Relaxed structures: MgAl2CGe

Hydrostatic pressure was applied to MgAl2CGe. The atoms and the lattice relaxed at each pressure.

MgAl2CGe (P3m1), unstable to distortion according to a learned potential, relaxed in PBEsol (GPAW):
{"group": "P3m1", "cell": {"a": 3.736, "c": 6.375}, "sites": [["Al", "1a", 0, 0, 0.398], ["Al", "1c", "2/3", "1/3", 0.67], ["C", "1a", 0, 0, 0.7232], ["Ge", "1c", "2/3", "1/3", 0.2321], ["Mg", "1b", "1/3", "2/3", 0.9766]]}

MgAl2CGe (P3m1), unstable to distortion according to a learned potential, relaxed in BLYP (SIESTA):
{"group": "P3m1", "cell": {"a": 3.828, "c": 6.563}, "sites": [["Al", "1a", 0, 0, 0.3907], ["Al", "1c", "2/3", "1/3", 0.6739], ["C", "1a", 0, 0, 0.7106], ["Ge", "1c", "2/3", "1/3", 0.2338], ["Mg", "1b", "1/3", "2/3", 0.991]]}

MgAl2CGe (P3m1), at 1.5 GPa, relaxed in r2SCAN (VASP):
{"group": "P3m1", "cell": {"a": 3.731, "c": 6.249}, "sites": [["Al", "1a", 0, 0, 0.3929], ["Al", "1c", "2/3", "1/3", 0.6681], ["C", "1a", 0, 0, 0.722], ["Ge", "1c", "2/3", "1/3", 0.2349], ["Mg", "1b", "1/3", "2/3", 0.9821]]}

MgAl2CGe (P3m1), at 1.5 GPa, relaxed in PBE (VASP):
{"group": "P3m1", "cell": {"a": 3.743, "c": 6.35}, "sites": [["Al", "1a", 0, 0, 0.3965], ["Al", "1c", "2/3", "1/3", 0.6698], ["C", "1a", 0, 0, 0.7227], ["Ge", "1c", "2/3", "1/3", 0.2328], ["Mg", "1b", "1/3", "2/3", 0.9782]]}

MgAl2CGe (P3m1), at 1.5 GPa, relaxed in PBEsol (GPAW):
{"group": "P3m1", "cell": {"a": 3.719, "c": 6.325}, "sites": [["Al", "1a", 0, 0, 0.398], ["Al", "1c", "2/3", "1/3", 0.6702], ["C", "1a", 0, 0, 0.7249], ["Ge", "1c", "2/3", "1/3", 0.2311], ["Mg", "1b", "1/3", "2/3", 0.9758]]}

MgAl2CGe (P3m1), at 1.5 GPa, relaxed in BLYP (SIESTA):
{"group": "P3m1", "cell": {"a": 3.809, "c": 6.482}, "sites": [["Al", "1a", 0, 0, 0.3906], ["Al", "1c", "2/3", "1/3", 0.6734], ["C", "1a", 0, 0, 0.7137], ["Ge", "1c", "2/3", "1/3", 0.2331], ["Mg", "1b", "1/3", "2/3", 0.9892]]}

MgAl2CGe (P3m1), at 3 GPa, relaxed in r2SCAN (VASP):
{"group": "P3m1", "cell": {"a": 3.715, "c": 6.209}, "sites": [["Al", "1a", 0, 0, 0.3929], ["Al", "1c", "2/3", "1/3", 0.6684], ["C", "1a", 0, 0, 0.7234], ["Ge", "1c", "2/3", "1/3", 0.2341], ["Mg", "1b", "1/3", "2/3", 0.9812]]}

MgAl2CGe (P3m1), at 3 GPa, relaxed in PBE (VASP):
{"group": "P3m1", "cell": {"a": 3.726, "c": 6.303}, "sites": [["Al", "1a", 0, 0, 0.3965], ["Al", "1c", "2/3", "1/3", 0.67], ["C", "1a", 0, 0, 0.7243], ["Ge", "1c", "2/3", "1/3", 0.2318], ["Mg", "1b", "1/3", "2/3", 0.9773]]}

MgAl2CGe (P3m1), at 3 GPa, relaxed in PBEsol (GPAW):
{"group": "P3m1", "cell": {"a": 3.702, "c": 6.28}, "sites": [["Al", "1a", 0, 0, 0.3979], ["Al", "1c", "2/3", "1/3", 0.6705], ["C", "1a", 0, 0, 0.7264], ["Ge", "1c", "2/3", "1/3", 0.2301], ["Mg", "1b", "1/3", "2/3", 0.9751]]}

MgAl2CGe (P3m1), at 3 GPa, relaxed in BLYP (SIESTA):
{"group": "P3m1", "cell": {"a": 3.791, "c": 6.413}, "sites": [["Al", "1a", 0, 0, 0.3908], ["Al", "1c", "2/3", "1/3", 0.673], ["C", "1a", 0, 0, 0.7167], ["Ge", "1c", "2/3", "1/3", 0.2326], ["Mg", "1b", "1/3", "2/3", 0.9869]]}

MgAl2CGe (P3m1), at 4.5 GPa, relaxed in r2SCAN (VASP):
{"group": "P3m1", "cell": {"a": 3.7, "c": 6.171}, "sites": [["Al", "1a", 0, 0, 0.3929], ["Al", "1c", "2/3", "1/3", 0.6688], ["C", "1a", 0, 0, 0.7247], ["Ge", "1c", "2/3", "1/3", 0.2332], ["Mg", "1b", "1/3", "2/3", 0.9804]]}

MgAl2CGe (P3m1), at 4.5 GPa, relaxed in PBE (VASP):
{"group": "P3m1", "cell": {"a": 3.71, "c": 6.259}, "sites": [["Al", "1a", 0, 0, 0.3964], ["Al", "1c", "2/3", "1/3", 0.6703], ["C", "1a", 0, 0, 0.7258], ["Ge", "1c", "2/3", "1/3", 0.2309], ["Mg", "1b", "1/3", "2/3", 0.9766]]}

MgAl2CGe (P3m1), at 4.5 GPa, relaxed in PBEsol (GPAW):
{"group": "P3m1", "cell": {"a": 3.687, "c": 6.238}, "sites": [["Al", "1a", 0, 0, 0.3979], ["Al", "1c", "2/3", "1/3", 0.6707], ["C", "1a", 0, 0, 0.7278], ["Ge", "1c", "2/3", "1/3", 0.2292], ["Mg", "1b", "1/3", "2/3", 0.9745]]}

MgAl2CGe (P3m1), at 4.5 GPa, relaxed in BLYP (SIESTA):
{"group": "P3m1", "cell": {"a": 3.772, "c": 6.359}, "sites": [["Al", "1a", 0, 0, 0.391], ["Al", "1c", "2/3", "1/3", 0.6729], ["C", "1a", 0, 0, 0.7188], ["Ge", "1c", "2/3", "1/3", 0.2319], ["Mg", "1b", "1/3", "2/3", 0.9854]]}

MgAl2CGe (P3m1), at 6 GPa, relaxed in r2SCAN (VASP):
{"group": "P3m1", "cell": {"a": 3.685, "c": 6.135}, "sites": [["Al", "1a", 0, 0, 0.3929], ["Al", "1c", "2/3", "1/3", 0.6692], ["C", "1a", 0, 0, 0.7258], ["Ge", "1c", "2/3", "1/3", 0.2323], ["Mg", "1b", "1/3", "2/3", 0.9798]]}

MgAl2CGe (P3m1), at 6 GPa, relaxed in PBE (VASP):
{"group": "P3m1", "cell": {"a": 3.695, "c": 6.219}, "sites": [["Al", "1a", 0, 0, 0.3964], ["Al", "1c", "2/3", "1/3", 0.6705], ["C", "1a", 0, 0, 0.7271], ["Ge", "1c", "2/3", "1/3", 0.23], ["Mg", "1b", "1/3", "2/3", 0.976]]}

MgAl2CGe (P3m1), at 6 GPa, relaxed in PBEsol (GPAW):
{"group": "P3m1", "cell": {"a": 3.673, "c": 6.2}, "sites": [["Al", "1a", 0, 0, 0.3979], ["Al", "1c", "2/3", "1/3", 0.6709], ["C", "1a", 0, 0, 0.729], ["Ge", "1c", "2/3", "1/3", 0.2283], ["Mg", "1b", "1/3", "2/3", 0.9739]]}

MgAl2CGe (P3m1), at 6 GPa, relaxed in BLYP (SIESTA):
{"group": "P3m1", "cell": {"a": 3.755, "c": 6.31}, "sites": [["Al", "1a", 0, 0, 0.3911], ["Al", "1c", "2/3", "1/3", 0.6728], ["C", "1a", 0, 0, 0.7207], ["Ge", "1c", "2/3", "1/3", 0.2314], ["Mg", "1b", "1/3", "2/3", 0.9841]]}
